Relaxed structures: PbTi2GeO6

In PbTi2GeO6 at 8 GPa, every Ge atom was replaced by Si or Hf. Each began in the structure of PbTi2GeO6, and the atoms and the lattice relaxed at 8 GPa within its symmetry.

PbTi2GeO6 (Fm-3m), at 8 GPa, relaxed in LAK (VASP):
{"group": "Fm-3m", "cell": {"a": 7.774}, "sites": [["Ge", "4b", 0, 0, 0.5], ["O", "24d", 0, 0.25, 0.25], ["Pb", "4a", 0, 0, 0], ["Ti", "8c", 0.25, 0.25, 0.25]]}

PbTi2GeO6 (Fm-3m), at 8 GPa, relaxed in rMS-RPBEl (VASP):
{"group": "Fm-3m", "cell": {"a": 7.745}, "sites": [["Ge", "4b", 0, 0, 0.5], ["O", "24d", 0, 0.25, 0.25], ["Pb", "4a", 0, 0, 0], ["Ti", "8c", 0.25, 0.25, 0.25]]}

PbTi2SiO6 (Fm-3m), at 8 GPa, relaxed in r2SCAN (VASP):
{"group": "Fm-3m", "cell": {"a": 7.695}, "sites": [["O", "24d", 0, 0.25, 0.25], ["Pb", "4a", 0, 0, 0], ["Si", "4b", 0, 0, 0.5], ["Ti", "8c", 0.25, 0.25, 0.25]]}

PbTi2SiO6 (Fm-3m), at 8 GPa, relaxed in PBEsol (GPAW):
{"group": "Fm-3m", "cell": {"a": 7.661}, "sites": [["O", "24d", 0, 0.25, 0.25], ["Pb", "4a", 0, 0, 0], ["Si", "4b", 0, 0, 0.5], ["Ti", "8c", 0.25, 0.25, 0.25]]}

PbTi2SiO6 (Fm-3m), at 8 GPa, relaxed in LAK (VASP):
{"group": "Fm-3m", "cell": {"a": 7.761}, "sites": [["O", "24d", 0, 0.25, 0.25], ["Pb", "4a", 0, 0, 0], ["Si", "4b", 0, 0, 0.5], ["Ti", "8c", 0.25, 0.25, 0.25]]}

PbTi2SiO6 (Fm-3m), at 8 GPa, relaxed in rMS-RPBEl (VASP):
{"group": "Fm-3m", "cell": {"a": 7.733}, "sites": [["O", "24d", 0, 0.25, 0.25], ["Pb", "4a", 0, 0, 0], ["Si", "4b", 0, 0, 0.5], ["Ti", "8c", 0.25, 0.25, 0.25]]}

PbTi2HfO6 (Fm-3m), at 8 GPa, spin-polarized, relaxed in r2SCAN (VASP):
{"group": "Fm-3m", "cell": {"a": 7.674}, "sites": [["Hf", "4b", 0, 0, 0.5], ["O", "24d", 0, 0.25, 0.25], ["Pb", "4a", 0, 0, 0], ["Ti", "8c", 0.25, 0.25, 0.25]]}

PbTi2HfO6 (Fm-3m), at 8 GPa, spin-polarized, relaxed in PBEsol (GPAW):
{"group": "Fm-3m", "cell": {"a": 7.639}, "sites": [["Hf", "4b", 0, 0, 0.5], ["O", "24d", 0, 0.25, 0.25], ["Pb", "4a", 0, 0, 0], ["Ti", "8c", 0.25, 0.25, 0.25]]}

PbTi2HfO6 (Fm-3m), at 8 GPa, spin-polarized, relaxed in LAK (VASP):
{"group": "Fm-3m", "cell": {"a": 7.751}, "sites": [["Hf", "4b", 0, 0, 0.5], ["O", "24d", 0, 0.25, 0.25], ["Pb", "4a", 0, 0, 0], ["Ti", "8c", 0.25, 0.25, 0.25]]}

PbTi2HfO6 (Fm-3m), at 8 GPa, spin-polarized, relaxed in rMS-RPBEl (VASP):
{"group": "Fm-3m", "cell": {"a": 7.718}, "sites": [["Hf", "4b", 0, 0, 0.5], ["O", "24d", 0, 0.25, 0.25], ["Pb", "4a", 0, 0, 0], ["Ti", "8c", 0.25, 0.25, 0.25]]}
